Relaxed structures: Hg2Zn2S3Se

In Hg2Zn2S3Se, one Se atom in 4 was replaced by Br, I or Bi. All runs used one cell of 32 atoms, in which the atoms and the lattice relaxed.

Hg2Zn2S3Se (Cm), relaxed in r2SCAN:
{"group": "Cm", "cell": {"a": 14.96, "b": 4.021, "c": 7.029, "beta": 117.54}, "sites": [["Hg", "2a", 0.0038, 0.5, 0.1713], ["Hg", "2a", 0.2439, 0.5, 0.0752], ["S", "2a", 0.0523, 0.5, 0.8644], ["S", "2a", 0.0719, 0, 0.4262], ["S", "2a", 0.3121, 0, 0.9608], ["Se", "2a", 0.3147, 0.5, 0.4949], ["Zn", "2a", 0.002, 0, 0.6651], ["Zn", "2a", 0.2494, 0, 0.5921]]}

Hg2Zn2S3Se (Cm), relaxed in PBE0-1/3:
{"group": "Cm", "cell": {"a": 14.971, "b": 4.032, "c": 7.009, "beta": 117.72}, "sites": [["Hg", "2a", 0.0034, 0.5, 0.17], ["Hg", "2a", 0.245, 0.5, 0.0755], ["S", "2a", 0.0538, 0.5, 0.8683], ["S", "2a", 0.0702, 0, 0.421], ["S", "2a", 0.3118, 0, 0.9636], ["Se", "2a", 0.3144, 0.5, 0.4943], ["Zn", "2a", 0.0024, 0, 0.6658], ["Zn", "2a", 0.249, 0, 0.5914]]}

Br substituting for Se in Hg2Zn2S3Se (Cm), 1 in 4, relaxed in r2SCAN:
32
Lattice="0 8.0692 0 3.3371 -4.0346 -6.2437 -11.895 -4.0346 -6.2129" pbc="T T T"
S -6.873 -5.978 -10.369
S -6.873 -2.091 -10.369
Hg -6.191 0 -9.18
Hg -6.494 -4.035 -8.706
Zn -3.149 -2.02 -8.312
Zn -3.149 2.02 -8.312
S -4.217 -4.035 -7.662
S -4.231 0 -7.665
Se -8.627 -4.035 -7.08
Se -0.993 -2.015 -7.079
Br -8.591 0 -7.089
Se -0.993 2.015 -7.079
Zn -0.806 0 -5.656
Zn -0.806 4.035 -5.669
Zn -8.406 -2.126 -5.548
Zn -8.406 2.126 -5.548
Hg 2.664 -1.995 -5.234
Hg 2.664 1.995 -5.234
Hg -4.924 0 -5.138
Hg -4.857 4.035 -5.126
S 1.241 0 -4.472
S 1.264 4.035 -4.512
S -6.363 -2.032 -4.434
S -6.363 2.032 -4.434
S -2.563 0 -4.144
S -2.522 4.035 -4.11
Hg -2.329 1.994 -2.575
Hg -2.329 6.075 -2.575
Zn 0.852 4.035 -2.24
Zn 1.092 0 -2.136
S 0.017 2.01 -1.489
S 0.017 6.059 -1.489

Br substituting for Se in Hg2Zn2S3Se (Cm), 1 in 4, relaxed in PBEsol:
32
Lattice="0 8.0228 0 3.2961 -4.0114 -6.1913 -11.7798 -4.0114 -6.1773" pbc="T T T"
S -6.827 -5.942 -10.289
S -6.827 -2.08 -10.289
Hg -6.167 0 -9.104
Hg -6.437 -4.011 -8.661
Zn -3.124 -2.009 -8.251
Zn -3.124 2.009 -8.251
S -4.186 -4.011 -7.606
S -4.202 0 -7.615
Se -8.542 -4.011 -7.036
Se -0.985 -2.004 -7.023
Br -8.513 0 -7.042
Se -0.985 2.004 -7.023
Zn -0.803 0 -5.611
Zn -0.801 4.011 -5.622
Zn -8.324 -2.115 -5.51
Zn -8.324 2.115 -5.51
Hg 2.624 -1.987 -5.195
Hg 2.624 1.987 -5.195
Hg -4.878 0 -5.122
Hg -4.824 4.011 -5.106
S 1.257 4.011 -4.47
S -6.286 -2.016 -4.41
S 1.234 0 -4.437
S -6.286 2.016 -4.41
S -2.549 0 -4.106
S -2.514 4.011 -4.078
Hg -2.301 1.988 -2.57
Hg -2.301 6.035 -2.57
Zn 0.868 4.011 -2.199
Zn 1.078 0 -2.114
S 0.01 1.997 -1.471
S 0.01 6.026 -1.471

Br substituting for Se in Hg2Zn2S3Se (Cm), 1 in 4, relaxed in HSE06:
32
Lattice="0 8.1303 0 3.3245 -4.0652 -6.2659 -11.8842 -4.0652 -6.2532" pbc="T T T"
S -6.873 -6.037 -10.403
S -6.873 -2.093 -10.403
Hg -6.222 0 -9.213
Hg -6.524 -4.065 -8.787
Zn -3.155 -2.039 -8.346
Zn -3.155 2.039 -8.346
S -4.253 -4.065 -7.709
S -4.254 0 -7.709
Se -8.612 -4.065 -7.11
Se -0.993 -2.03 -7.099
Br -8.59 0 -7.098
Se -0.993 2.03 -7.099
Zn -0.799 0 -5.668
Zn -0.799 4.065 -5.685
Zn -8.38 -2.144 -5.572
Zn -8.38 2.144 -5.572
Hg 2.661 -2.012 -5.265
Hg 2.661 2.012 -5.265
Hg -4.922 0 -5.192
Hg -4.853 4.065 -5.184
S -6.316 -2.048 -4.463
S 1.276 0 -4.493
S -6.316 2.048 -4.463
S 1.293 4.065 -4.532
S -2.572 0 -4.145
S -2.533 4.065 -4.116
Hg -2.355 2.011 -2.609
Hg -2.355 6.119 -2.609
Zn 0.828 4.065 -2.254
Zn 1.083 0 -2.14
S -0.014 2.026 -1.499
S -0.014 6.105 -1.499

I substituting for Se in Hg2Zn2S3Se (Cm), 1 in 4, relaxed in r2SCAN:
32
Lattice="0 8.0999 0 3.3369 -4.05 -6.2606 -11.9272 -4.05 -6.2471" pbc="T T T"
S -6.893 -6.009 -10.406
S -6.893 -2.091 -10.406
Hg -6.174 0 -9.224
Hg -6.522 -4.05 -8.754
Zn -3.159 -2.028 -8.326
Zn -3.159 2.028 -8.326
S -4.239 -4.05 -7.693
S -4.233 0 -7.686
I -8.587 0 -7.201
Se -8.658 -4.05 -7.109
Se -1.007 -2.019 -7.09
Se -1.007 2.019 -7.09
Zn -0.799 0 -5.662
Zn -0.818 4.05 -5.695
Zn -8.405 -2.196 -5.53
Zn -8.405 2.196 -5.53
Hg 2.676 -2.004 -5.254
Hg 2.676 2.004 -5.254
Hg -4.959 0 -5.165
Hg -4.848 4.05 -5.15
S 1.252 4.05 -4.555
S 1.253 0 -4.481
S -6.359 -2.056 -4.43
S -6.359 2.056 -4.43
S -2.58 0 -4.171
S -2.523 4.05 -4.117
Hg -2.37 1.986 -2.594
Hg -2.37 6.114 -2.594
Zn 0.777 4.05 -2.296
Zn 1.073 0 -2.14
S -0.021 2.012 -1.512
S -0.021 6.088 -1.512

I substituting for Se in Hg2Zn2S3Se (Cm), 1 in 4, relaxed in PBEsol:
32
Lattice="0 8.0511 0 3.2945 -4.0255 -6.2074 -11.8117 -4.0255 -6.2133" pbc="T T T"
S -6.847 -5.97 -10.325
S -6.847 -2.081 -10.325
Hg -6.165 0 -9.141
Hg -6.463 -4.026 -8.705
Zn -3.135 -2.016 -8.267
Zn -3.135 2.016 -8.267
S -4.207 -4.026 -7.638
S -4.207 0 -7.641
Se -8.573 -4.026 -7.067
I -8.511 0 -7.141
Se -1 -2.007 -7.035
Se -1 2.007 -7.035
Zn -0.811 4.026 -5.65
Zn -0.798 0 -5.618
Zn -8.322 -2.187 -5.489
Zn -8.322 2.187 -5.489
Hg 2.636 -1.992 -5.214
Hg -4.914 0 -5.155
Hg 2.636 1.992 -5.214
Hg -4.812 4.026 -5.13
S 1.247 4.026 -4.516
S -6.282 -2.04 -4.408
S 1.244 0 -4.445
S -6.282 2.04 -4.408
S -2.57 0 -4.137
S -2.511 4.026 -4.086
Hg -2.341 1.978 -2.591
Hg -2.341 6.073 -2.591
Zn 0.787 4.026 -2.262
Zn 1.061 0 -2.117
S -0.027 1.998 -1.493
S -0.027 6.053 -1.493

I substituting for Se in Hg2Zn2S3Se (Cm), 1 in 4, relaxed in HSE06:
32
Lattice="0 8.16 0 3.3229 -4.08 -6.279 -11.9168 -4.08 -6.2866" pbc="T T T"
S -6.895 -6.069 -10.435
S -6.895 -2.091 -10.435
Hg -6.233 0 -9.232
Hg -6.545 -4.08 -8.832
Zn -3.167 -2.045 -8.359
Zn -3.167 2.045 -8.359
S -4.271 -4.08 -7.735
S -4.26 0 -7.73
I -8.597 0 -7.205
Se -8.642 -4.08 -7.143
Se -1.009 -2.034 -7.11
Se -1.009 2.034 -7.11
Zn -0.797 0 -5.674
Zn -0.812 4.08 -5.711
Zn -8.38 -2.223 -5.549
Zn -8.38 2.223 -5.549
Hg 2.671 -2.02 -5.281
Hg 2.671 2.02 -5.281
Hg -4.953 0 -5.217
Hg -4.847 4.08 -5.205
S 1.28 4.08 -4.573
S -6.314 -2.07 -4.462
S 1.284 0 -4.503
S -6.314 2.07 -4.462
S -2.589 0 -4.166
S -2.536 4.08 -4.124
Hg -2.388 2.007 -2.625
Hg -2.388 6.153 -2.625
Zn 0.761 4.08 -2.309
Zn 1.065 0 -2.146
S -0.047 2.028 -1.519
S -0.047 6.132 -1.519

Bi substituting for Se in Hg2Zn2S3Se (Cm), 1 in 4, spin-polarized, relaxed in r2SCAN:
32
Lattice="0 8.0548 0 3.3052 -4.0274 -6.2274 -11.9063 -4.0274 -6.2627" pbc="T T T"
S -6.845 -6.084 -10.366
S -6.845 -1.971 -10.366
Hg -6.629 -4.027 -8.869
Hg -6.694 0 -8.655
Zn -3.174 -2.018 -8.33
Zn -3.174 2.018 -8.33
S -4.306 -4.027 -7.764
S -4.26 0 -7.782
Se -8.639 -4.027 -7.115
Se -1.047 -2.008 -7.058
Se -1.047 2.008 -7.058
Bi -8.856 0 -6.985
Zn -0.795 4.027 -5.678
Zn -0.757 0 -5.637
Zn -8.299 -2.177 -5.517
Zn -8.299 2.177 -5.517
Hg -4.942 0 -5.323
Hg 2.759 -2.017 -5.243
Hg 2.759 2.017 -5.243
Hg -4.757 4.027 -5.232
S 1.27 4.027 -4.575
S 1.315 0 -4.485
S -6.241 -2.054 -4.447
S -6.241 2.054 -4.447
S -2.592 0 -4.216
S -2.499 4.027 -4.107
Hg -2.418 1.941 -2.599
Hg -2.418 6.114 -2.599
Zn 0.902 4.027 -2.275
Zn 1.053 0 -2.133
S -0.092 1.982 -1.552
S -0.092 6.073 -1.552

Bi substituting for Se in Hg2Zn2S3Se (Cm), 1 in 4, spin-polarized, relaxed in PBEsol:
32
Lattice="0 7.9564 0 3.2783 -3.9782 -6.2042 -11.8236 -3.9782 -6.2469" pbc="T T T"
S -6.814 -6.005 -10.334
S -6.814 -1.952 -10.334
Hg -6.572 -3.978 -8.849
Hg -6.622 0 -8.656
Zn -3.156 -1.996 -8.296
Zn -3.156 1.996 -8.296
S -4.291 -3.978 -7.723
S -4.244 0 -7.739
Se -8.579 -3.978 -7.102
Se -1.036 -1.981 -7.044
Bi -8.785 0 -6.991
Se -1.036 1.981 -7.044
Zn -0.788 3.978 -5.665
Zn -0.753 0 -5.616
Zn -8.242 -2.148 -5.488
Zn -8.242 2.148 -5.488
Hg -4.908 0 -5.294
Hg 2.734 -1.988 -5.227
Hg 2.734 1.988 -5.227
Hg -4.73 3.978 -5.211
S 1.262 3.978 -4.562
S 1.3 0 -4.463
S -6.201 -2.029 -4.424
S -6.201 2.029 -4.424
S -2.581 0 -4.204
S -2.485 3.978 -4.101
Hg -2.392 1.922 -2.599
Hg -2.392 6.034 -2.599
Zn 0.891 3.978 -2.277
Zn 1.041 0 -2.126
S -0.098 1.962 -1.537
S -0.098 5.994 -1.537
